Relaxed structures: Ba2GeO4

Films of Ba2GeO4 with (001) faces were cut to different thicknesses. Each has the bulk's composition, and bare surfaces. Indices refer to the conventional cell of the ordered crystal (I4/mmm). The in-plane lattice was held at the bulk's, and all atoms relaxed.

Ba2GeO4 (I4/mmm), relaxed in HSE06:
{"group": "I4/mmm", "cell": {"a": 3.982, "c": 13.035}, "sites": [["Ba", "4e", 0, 0, 0.3572], ["Ge", "2a", 0, 0, 0], ["O", "4c", 0, 0.5, 0], ["O", "4e", 0, 0, 0.1428]]}

The (001) surface of Ba2GeO4 (I4/mmm), 6.5 Å film, relaxed in HSE06:
7
Lattice="3.9824 0 0 0 3.9824 0 0 0 16.7548" pbc="T T F"
Ba 0 0 6.519
O 1.991 1.991 6.531
O 1.991 0 8.377
O 0 1.991 8.377
Ge 1.991 1.991 8.377
Ba 0 0 10.236
O 1.991 1.991 10.224

The (001) surface of Ba2GeO4 (I4/mmm), 6.5 Å film, relaxed in PBEsol:
7
Lattice="3.9779 0 0 0 3.9779 0 0 0 16.7548" pbc="T T F"
Ba 0 0 6.527
O 1.989 1.989 6.517
O 1.989 0 8.377
O 0 1.989 8.377
Ge 1.989 1.989 8.377
Ba 0 0 10.228
O 1.989 1.989 10.238

The (001) surface of Ba2GeO4 (I4/mmm), 6.5 Å film, relaxed in r2SCAN:
7
Lattice="3.9931 0 0 0 3.9931 0 0 0 16.7548" pbc="T T F"
Ba 0 0 6.508
O 1.997 1.997 6.525
O 1.997 0 8.377
O 0 1.997 8.377
Ge 1.997 1.997 8.377
Ba 0 0 10.247
O 1.997 1.997 10.23

The (001) surface of Ba2GeO4 (I4/mmm), 12.9 Å film, relaxed in HSE06:
14
Lattice="3.9824 0 0 0 3.9824 0 0 0 23.2138" pbc="T T F"
Ba 0 0 6.494
O 1.991 1.991 6.502
O 1.991 0 8.347
O 0 1.991 8.347
Ge 1.991 1.991 8.345
Ba 0 0 10.213
O 1.991 1.991 10.21
O 0 0 13.004
Ba 1.991 1.991 13.001
Ge 0 0 14.869
O 1.991 0 14.867
O 0 1.991 14.867
O 0 0 16.711
Ba 1.991 1.991 16.72

The (001) surface of Ba2GeO4 (I4/mmm), 12.9 Å film, relaxed in PBEsol:
14
Lattice="3.9779 0 0 0 3.9779 0 0 0 23.2138" pbc="T T F"
Ba 0 0 6.531
O 1.989 1.989 6.517
O 1.989 0 8.376
O 0 1.989 8.376
Ge 1.989 1.989 8.373
Ba 0 0 10.238
O 1.989 1.989 10.256
O 0 0 12.958
Ba 1.989 1.989 12.976
Ge 0 0 14.841
O 1.989 0 14.838
O 0 1.989 14.838
O 0 0 16.697
Ba 1.989 1.989 16.683

The (001) surface of Ba2GeO4 (I4/mmm), 12.9 Å film, relaxed in r2SCAN:
14
Lattice="3.9931 0 0 0 3.9931 0 0 0 23.2138" pbc="T T F"
Ba 0 0 6.48
O 1.997 1.997 6.493
O 1.997 0 8.344
O 0 1.997 8.344
Ge 1.997 1.997 8.342
Ba 0 0 10.222
O 1.997 1.997 10.214
O 0 0 13
Ba 1.997 1.997 12.992
Ge 0 0 14.872
O 1.997 0 14.87
O 0 1.997 14.87
O 0 0 16.721
Ba 1.997 1.997 16.734

The (001) surface of Ba2GeO4 (I4/mmm), 19.4 Å film, relaxed in HSE06:
21
Lattice="3.9824 0 0 0 3.9824 0 0 0 29.6729" pbc="T T F"
Ba 0 0 6.465
O 1.991 1.991 6.474
O 1.991 0 8.319
O 0 1.991 8.319
Ge 1.991 1.991 8.317
Ba 0 0 10.184
O 1.991 1.991 10.182
O 0 0 12.975
Ba 1.991 1.991 12.975
Ge 0 0 14.836
O 1.991 0 14.836
O 0 1.991 14.836
O 0 0 16.697
Ba 1.991 1.991 16.698
Ba 0 0 19.489
O 1.991 1.991 19.491
O 1.991 0 21.354
O 0 1.991 21.354
Ge 1.991 1.991 21.356
Ba 0 0 23.208
O 1.991 1.991 23.199

The (001) surface of Ba2GeO4 (I4/mmm), 19.4 Å film, relaxed in PBEsol:
21
Lattice="3.9779 0 0 0 3.9779 0 0 0 29.6729" pbc="T T F"
Ba 0 0 6.531
O 1.989 1.989 6.517
O 1.989 0 8.376
O 0 1.989 8.376
Ge 1.989 1.989 8.373
Ba 0 0 10.238
O 1.989 1.989 10.256
O 0 0 12.959
Ba 1.989 1.989 12.98
Ge 0 0 14.836
O 1.989 0 14.836
O 0 1.989 14.836
O 0 0 16.714
Ba 1.989 1.989 16.693
Ba 0 0 19.435
O 1.989 1.989 19.417
O 1.989 0 21.297
O 0 1.989 21.297
Ge 1.989 1.989 21.3
Ba 0 0 23.142
O 1.989 1.989 23.156

The (001) surface of Ba2GeO4 (I4/mmm), 19.4 Å film, relaxed in r2SCAN:
21
Lattice="3.9931 0 0 0 3.9931 0 0 0 29.6729" pbc="T T F"
Ba 0 0 6.448
O 1.997 1.997 6.461
O 1.997 0 8.312
O 0 1.997 8.312
Ge 1.997 1.997 8.31
Ba 0 0 10.19
O 1.997 1.997 10.182
O 0 0 12.969
Ba 1.997 1.997 12.963
Ge 0 0 14.836
O 1.997 0 14.836
O 0 1.997 14.836
O 0 0 16.704
Ba 1.997 1.997 16.71
Ba 0 0 19.483
O 1.997 1.997 19.491
O 1.997 0 21.361
O 0 1.997 21.361
Ge 1.997 1.997 21.363
Ba 0 0 23.225
O 1.997 1.997 23.212
